Relaxed structures: HfPtSi

Films of HfPtSi with (010) faces were cut to different thicknesses. Each has the bulk's composition, and bare surfaces. The in-plane lattice was held at the bulk's, and all atoms relaxed.

The (010) surface of HfPtSi (Pnma), 3.9 Å film, relaxed in r2SCAN (VASP):
12
Lattice="7.5169 0 0 0 6.5631 0 0 0 14.9514" pbc="T T F"
Si 0.357 1.968 6.217
Si 3.401 5.249 6.217
Pt 3.372 1.322 6.383
Pt 0.386 4.604 6.383
Hf 5.344 3.271 7.059
Hf 5.931 6.553 7.059
Hf 1.585 0.01 7.892
Hf 2.173 3.292 7.892
Pt 7.13 1.959 8.568
Pt 4.145 5.241 8.568
Si 4.116 1.314 8.734
Si 7.16 4.595 8.734

The (010) surface of HfPtSi (Pnma), 5.9 Å film, relaxed in r2SCAN (VASP):
18
Lattice="7.5169 0 0 0 6.5631 0 0 0 16.9027" pbc="T T F"
Si 1.014 1.788 6.353
Si 2.744 5.07 6.353
Pt 3.34 0.934 6.574
Pt 0.418 4.216 6.574
Hf 6.333 0.176 6.674
Hf 4.943 3.458 6.674
Si 4.585 1.475 8.451
Pt 6.942 2.206 8.451
Hf 2.319 3.202 8.451
Si 6.691 4.757 8.451
Pt 4.333 5.488 8.451
Hf 1.439 6.483 8.451
Hf 6.333 0.176 10.229
Hf 4.943 3.458 10.229
Pt 3.34 0.934 10.329
Pt 0.418 4.216 10.329
Si 1.014 1.788 10.55
Si 2.744 5.07 10.55

The (010) surface of HfPtSi (Pnma), 7.8 Å film, relaxed in r2SCAN (VASP):
24
Lattice="7.5169 0 0 0 6.5631 0 0 0 18.8541" pbc="T T F"
Si 1.012 1.758 6.332
Si 2.746 5.039 6.332
Pt 3.36 0.904 6.595
Pt 0.399 4.185 6.595
Hf 6.329 0.221 6.687
Hf 4.947 3.503 6.687
Hf 2.391 3.165 8.369
Hf 1.368 6.447 8.369
Si 4.616 1.52 8.48
Pt 6.957 2.235 8.494
Si 6.659 4.802 8.48
Pt 4.318 5.517 8.494
Pt 3.199 1.046 10.36
Si 0.858 1.761 10.374
Pt 0.56 4.328 10.36
Si 2.901 5.043 10.374
Hf 6.149 0.116 10.485
Hf 5.126 3.398 10.485
Hf 2.57 3.06 12.167
Hf 1.188 6.342 12.167
Pt 7.118 2.378 12.259
Pt 4.157 5.659 12.259
Si 4.771 1.524 12.522
Si 6.505 4.805 12.522
